Relaxed structures: MnCu5As

Hydrostatic pressure was applied to MnCu5As. The atoms and the lattice relaxed at each pressure.

MnCu5As (P4/mmm), spin-polarized, relaxed in r2SCAN (VASP):
{"group": "P4/mmm", "cell": {"a": 3.742, "c": 6.831}, "sites": [["As", "1d", 0.5, 0.5, 0.5], ["Cu", "1c", 0.5, 0.5, 0], ["Cu", "4i", 0, 0.5, 0.2652], ["Mn", "1a", 0, 0, 0]]}

MnCu5As (P4/mmm), at 5 GPa, spin-polarized, relaxed in r2SCAN (VASP):
{"group": "P4/mmm", "cell": {"a": 3.69, "c": 6.765}, "sites": [["As", "1d", 0.5, 0.5, 0.5], ["Cu", "1c", 0.5, 0.5, 0], ["Cu", "4i", 0, 0.5, 0.2657], ["Mn", "1a", 0, 0, 0]]}

MnCu5As (P4/mmm), at 5 GPa, spin-polarized, relaxed in PBEsol (VASP):
{"group": "P4/mmm", "cell": {"a": 3.583, "c": 6.975}, "sites": [["As", "1d", 0.5, 0.5, 0.5], ["Cu", "1c", 0.5, 0.5, 0], ["Cu", "4i", 0, 0.5, 0.2596], ["Mn", "1a", 0, 0, 0]]}

MnCu5As (P4/mmm), at 10 GPa, spin-polarized, relaxed in r2SCAN (VASP):
{"group": "P4/mmm", "cell": {"a": 3.645, "c": 6.714}, "sites": [["As", "1d", 0.5, 0.5, 0.5], ["Cu", "1c", 0.5, 0.5, 0], ["Cu", "4i", 0, 0.5, 0.2659], ["Mn", "1a", 0, 0, 0]]}

MnCu5As (P4/mmm), at 10 GPa, spin-polarized, relaxed in PBEsol (VASP):
{"group": "P4/mmm", "cell": {"a": 3.539, "c": 6.934}, "sites": [["As", "1d", 0.5, 0.5, 0.5], ["Cu", "1c", 0.5, 0.5, 0], ["Cu", "4i", 0, 0.5, 0.26], ["Mn", "1a", 0, 0, 0]]}

MnCu5As (P4/mmm), at 20 GPa, spin-polarized, relaxed in r2SCAN (VASP):
{"group": "P4/mmm", "cell": {"a": 3.543, "c": 6.727}, "sites": [["As", "1d", 0.5, 0.5, 0.5], ["Cu", "1c", 0.5, 0.5, 0], ["Cu", "4i", 0, 0.5, 0.2652], ["Mn", "1a", 0, 0, 0]]}

MnCu5As (P4/mmm), at 20 GPa, spin-polarized, relaxed in PBEsol (VASP):
{"group": "P4/mmm", "cell": {"a": 3.465, "c": 6.871}, "sites": [["As", "1d", 0.5, 0.5, 0.5], ["Cu", "1c", 0.5, 0.5, 0], ["Cu", "4i", 0, 0.5, 0.2605], ["Mn", "1a", 0, 0, 0]]}
